Zr6AgIn (Pm-3)

This crystal was derived from Zr6PtIn (Pm-3) by replacing Pt by Ag.

How was it computed?
The geometry is from r2SCAN (our DFT code, 500 eV cutoff) under symmetry constraints. Values from the hybrid HSE06 (our DFT code), PBEsol (our DFT code) and the machine-learned potential PET-MAD-S 1.6 follow a separate relaxation.

Computing times, on virtual CPUs of a shared AMD EPYC server
Method | k-points | One run
r2SCAN (our DFT code) | 7×7×7 | 38 s on 1 CPU
PBEsol (our DFT code) | 7×7×7 | 21 s on 1 CPU
SCAN+rVV10 (VASP) | 7×7×7 | not given
r2SCAN+SOC (our DFT code) | 7×7×7 | 72 s on 1 CPU
HSE06 (our DFT code) | 6×6×6 | 40 s on 6 CPUs
HSE12 (our DFT code) | 6×6×6 | 43 s on 6 CPUs
PET-MAD-S 1.6 | n/a | under 1 s on 1 CPU
One run is the wall time to compute the 8-atom cell from scratch, at fixed geometry with those k-points, plus any analysis of its bands, orbitals and charges, which differs between methods.

The resistivity is only the part that phonons cause in a perfect, ordered crystal, by the Boltzmann equation with harmonic phonons and no thermal expansion. In tests, half of 74 compounds measured 1.1 to 2 times r2SCAN's value, or 1.2 to 2.1 times PBEsol's, in part from their defects. A quarter measured more, carbides often several times as much, and a few about a third less than was computed. HSE06 tends to make a metal's bands too wide and its moments too large, so a GGA is often nearer to measurement. The density of states is a broadened average over interpolated bands, and can be 20% or more from the value at the Fermi level itself.

What does the calculation predict?
Property | r2SCAN | HSE06 | PBEsol | PET-MAD-S 1.6
Formation energy (eV/atom) | −0.165 | −0.120 | −0.186 | −0.141
Volume per atom (Å³) | 21.82 | 21.83 | 21.02 | 21.87
Resistivity from phonons at 300 K (mean over directions), in μΩ cm | 50.7 | n/a | 41.2 | n/a
Bulk modulus (GPa) | n/a | 100 | 110 | 96
Density of states at E_F (states/eV per atom) | 0.89 | 0.79 | 0.90 | n/a
Shear modulus (GPa) | n/a | 57 | 56 | 41
Debye temperature from elasticity (K) | n/a | 331 | 325 | 281
Highest phonon at Γ (cm⁻¹) | n/a | 251 | 243 | 198

It has no band gap in r2SCAN, and the states at the Fermi level are mainly Zr d. It has none in HSE06 or HSE12 either.

What is known of its stability?
At 0 K, r2SCAN finds no imaginary vibration in a supercell of 64 atoms.

Where are the atoms?
The crystal is cubic, Pm-3 (No. 200), with a = 5.589 Å. Its sites are Zr 6f (0, 1/2, 0.247); In 1b (1/2, 1/2, 1/2); Ag 1a (0, 0, 0).